Relaxed structures: CaGe

Films of CaGe with (001) faces were cut to different thicknesses. Each has the bulk's composition, and bare surfaces. The in-plane lattice was held at the bulk's, and all atoms relaxed.

The (001) surface of CaGe (Cmcm), 3.9 Å film, relaxed in LDA:
4
Lattice="4.427 0 0 -2.2135 5.2952 0 0 0 14.967" pbc="T T F"
Ca 2.213 3.87 6.44
Ge 2.213 0.838 6.611
Ge 0 4.458 8.356
Ca 0 1.425 8.527

The (001) surface of CaGe (Cmcm), 7.9 Å film, relaxed in LDA:
8
Lattice="4.427 0 0 -2.2135 5.2952 0 0 0 18.9011" pbc="T T F"
Ca 2.213 3.882 6.336
Ge 2.213 0.736 6.405
Ca 0 1.497 8.44
Ge 0 4.578 8.405
Ge 2.213 0.717 10.496
Ca 2.213 3.798 10.462
Ge 0 4.559 12.496
Ca 0 1.413 12.565

The (001) surface of CaGe (Cmcm), 11.8 Å film, relaxed in LDA:
12
Lattice="4.427 0 0 -2.2135 5.2952 0 0 0 22.8352" pbc="T T F"
Ca 2.213 3.895 6.301
Ge 2.213 0.709 6.384
Ca 0 1.494 8.359
Ge 0 4.566 8.405
Ge 2.213 0.784 10.418
Ca 2.213 3.858 10.406
Ca 0 1.437 12.429
Ge 0 4.511 12.417
Ge 2.213 0.729 14.43
Ca 2.213 3.802 14.476
Ca 0 1.4 16.534
Ge 0 4.586 16.451

The (001) surface of CaGe (Cmcm), 15.7 Å film, relaxed in LDA:
16
Lattice="4.427 0 0 -2.2135 5.2952 0 0 0 26.7693" pbc="T T F"
Ca 2.213 3.891 6.311
Ge 2.213 0.71 6.396
Ca 0 1.479 8.354
Ge 0 4.545 8.405
Ge 2.213 0.781 10.414
Ca 2.213 3.854 10.376
Ca 0 1.448 12.374
Ge 0 4.501 12.405
Ge 2.213 0.795 14.364
Ca 2.213 3.847 14.395
Ca 0 1.441 16.394
Ge 0 4.514 16.355
Ge 2.213 0.75 18.365
Ca 2.213 3.817 18.415
Ge 0 4.585 20.374
Ca 0 1.404 20.459
